Relaxed structures: Sr2Pt4CuAl3

One point defect at a time was put into Sr2Pt4CuAl3: Al vacancy (4-fold site); Al-on-Pt antisite (site 2 of 3). The perfect cell has 30 atoms. Its lattice was held, and the atoms relaxed.

Sr2Pt4CuAl3 (P-4m2), relaxed in r2SCAN:
{"group": "P-4m2", "cell": {"a": 4.357, "c": 10.2}, "sites": [["Al", "1d", 0, 0, 0.5], ["Al", "2g", 0, 0.5, 0.1213], ["Cu", "1c", 0.5, 0.5, 0.5], ["Pt", "1a", 0, 0, 0], ["Pt", "1b", 0.5, 0.5, 0], ["Pt", "2g", 0, 0.5, 0.3671], ["Sr", "2g", 0, 0.5, 0.7471]]}

Sr2Pt4CuAl3 (P-4m2), relaxed in PBEsol:
{"group": "P-4m2", "cell": {"a": 4.32, "c": 10.189}, "sites": [["Al", "1d", 0, 0, 0.5], ["Al", "2g", 0, 0.5, 0.1233], ["Cu", "1c", 0.5, 0.5, 0.5], ["Pt", "1a", 0, 0, 0], ["Pt", "1b", 0.5, 0.5, 0], ["Pt", "2g", 0, 0.5, 0.3672], ["Sr", "2g", 0, 0.5, 0.7468]]}

Sr2Pt4CuAl3 (P-4m2), relaxed in r2SCAN+SOC:
{"group": "P-4m2", "cell": {"a": 4.343, "c": 10.224}, "sites": [["Al", "1d", 0, 0, 0.5], ["Al", "2g", 0, 0.5, 0.1228], ["Cu", "1c", 0.5, 0.5, 0.5], ["Pt", "1a", 0, 0, 0], ["Pt", "1b", 0.5, 0.5, 0], ["Pt", "2g", 0, 0.5, 0.3675], ["Sr", "2g", 0, 0.5, 0.7462]]}

A neutral Al vacancy (4-fold site) in Sr2Pt4CuAl3 (P-4m2), 30-atom cell, relaxed in r2SCAN:
{"group": "C222", "cell": {"a": 6.162, "b": 18.485, "c": 10.2}, "sites": [["Al", "4h", 0, 0.3287, 0.5], ["Al", "4k", 0.25, 0.25, 0.1195], ["Al", "8l", 0.247, 0.417, 0.8782], ["Cu", "2c", 0, 0.5, 0.5], ["Cu", "4h", 0, 0.1696, 0.5], ["Pt", "2a", 0, 0, 0], ["Pt", "2b", 0, 0.5, 0], ["Pt", "4g", 0, 0.1655, 0], ["Pt", "4g", 0, 0.3338, 0], ["Pt", "4k", 0.25, 0.25, 0.3632], ["Pt", "8l", 0.233, 0.4107, 0.6343], ["Sr", "4k", 0.25, 0.25, 0.7511], ["Sr", "8l", 0.2394, 0.08, 0.2679]]}

A neutral Al vacancy (4-fold site) in Sr2Pt4CuAl3 (P-4m2), 30-atom cell, relaxed in PBEsol:
{"group": "C222", "cell": {"a": 6.11, "b": 18.329, "c": 10.189}, "sites": [["Al", "4h", 0, 0.3282, 0.5], ["Al", "4k", 0.25, 0.25, 0.1196], ["Al", "8l", 0.2471, 0.4175, 0.8741], ["Cu", "2c", 0, 0.5, 0.5], ["Cu", "4h", 0, 0.1702, 0.5], ["Pt", "2a", 0, 0, 0], ["Pt", "2b", 0, 0.5, 0], ["Pt", "4g", 0, 0.1646, 0], ["Pt", "4g", 0, 0.3348, 0], ["Pt", "4k", 0.25, 0.25, 0.3619], ["Pt", "8l", 0.2365, 0.4114, 0.6316], ["Sr", "4k", 0.25, 0.25, 0.751], ["Sr", "8l", 0.2404, 0.0803, 0.2692]]}

A neutral Al vacancy (4-fold site) in Sr2Pt4CuAl3 (P-4m2), 30-atom cell, relaxed in r2SCAN+SOC:
{"group": "C222", "cell": {"a": 6.142, "b": 18.425, "c": 10.224}, "sites": [["Al", "4h", 0, 0.3287, 0.5], ["Al", "4k", 0.25, 0.25, 0.1207], ["Al", "8l", 0.2468, 0.4172, 0.8762], ["Cu", "2c", 0, 0.5, 0.5], ["Cu", "4h", 0, 0.1695, 0.5], ["Pt", "2a", 0, 0, 0], ["Pt", "2b", 0, 0.5, 0], ["Pt", "4g", 0, 0.1653, 0], ["Pt", "4g", 0, 0.334, 0], ["Pt", "4k", 0.25, 0.25, 0.3635], ["Pt", "8l", 0.2341, 0.411, 0.6333], ["Sr", "4k", 0.25, 0.25, 0.7502], ["Sr", "8l", 0.2396, 0.0801, 0.2688]]}

A neutral Al-on-Pt antisite (site 2 of 3) in Sr2Pt4CuAl3 (P-4m2), 30-atom cell, relaxed in r2SCAN:
{"group": "C222", "cell": {"a": 6.162, "b": 18.485, "c": 10.2}, "sites": [["Al", "2b", 0, 0.5, 0], ["Al", "2d", 0, 0, 0.5], ["Al", "4h", 0, 0.3273, 0.5], ["Al", "4k", 0.25, 0.25, 0.1097], ["Al", "8l", 0.2385, 0.0828, 0.8665], ["Cu", "2c", 0, 0.5, 0.5], ["Cu", "4h", 0, 0.1733, 0.5], ["Pt", "2a", 0, 0, 0], ["Pt", "4g", 0, 0.1627, 0], ["Pt", "4g", 0, 0.3415, 0], ["Pt", "4k", 0.25, 0.25, 0.3572], ["Pt", "8l", 0.2483, 0.086, 0.6238], ["Sr", "4k", 0.25, 0.25, 0.7536], ["Sr", "8l", 0.2445, 0.4157, 0.2582]]}

A neutral Al-on-Pt antisite (site 2 of 3) in Sr2Pt4CuAl3 (P-4m2), 30-atom cell, relaxed in PBEsol:
{"group": "C222", "cell": {"a": 6.11, "b": 18.329, "c": 10.189}, "sites": [["Al", "2b", 0, 0.5, 0], ["Al", "2d", 0, 0, 0.5], ["Al", "4h", 0, 0.3262, 0.5], ["Al", "4k", 0.25, 0.25, 0.109], ["Al", "8l", 0.238, 0.0822, 0.8636], ["Cu", "2c", 0, 0.5, 0.5], ["Cu", "4h", 0, 0.1743, 0.5], ["Pt", "2a", 0, 0, 0], ["Pt", "4g", 0, 0.1616, 0], ["Pt", "4g", 0, 0.3428, 0], ["Pt", "4k", 0.25, 0.25, 0.3548], ["Pt", "8l", 0.2484, 0.0865, 0.6226], ["Sr", "4k", 0.25, 0.25, 0.7548], ["Sr", "8l", 0.244, 0.4155, 0.2594]]}

A neutral Al-on-Pt antisite (site 2 of 3) in Sr2Pt4CuAl3 (P-4m2), 30-atom cell, relaxed in r2SCAN+SOC:
{"group": "C222", "cell": {"a": 6.142, "b": 18.425, "c": 10.224}, "sites": [["Al", "2b", 0, 0.5, 0], ["Al", "2d", 0, 0, 0.5], ["Al", "4h", 0, 0.3276, 0.5], ["Al", "4k", 0.25, 0.25, 0.1113], ["Al", "8l", 0.2388, 0.0829, 0.8659], ["Cu", "2c", 0, 0.5, 0.5], ["Cu", "4h", 0, 0.1729, 0.5], ["Pt", "2a", 0, 0, 0], ["Pt", "4g", 0, 0.1626, 0], ["Pt", "4g", 0, 0.3411, 0], ["Pt", "4k", 0.25, 0.25, 0.358], ["Pt", "8l", 0.2484, 0.0859, 0.624], ["Sr", "4k", 0.25, 0.25, 0.753], ["Sr", "8l", 0.2447, 0.4158, 0.2586]]}
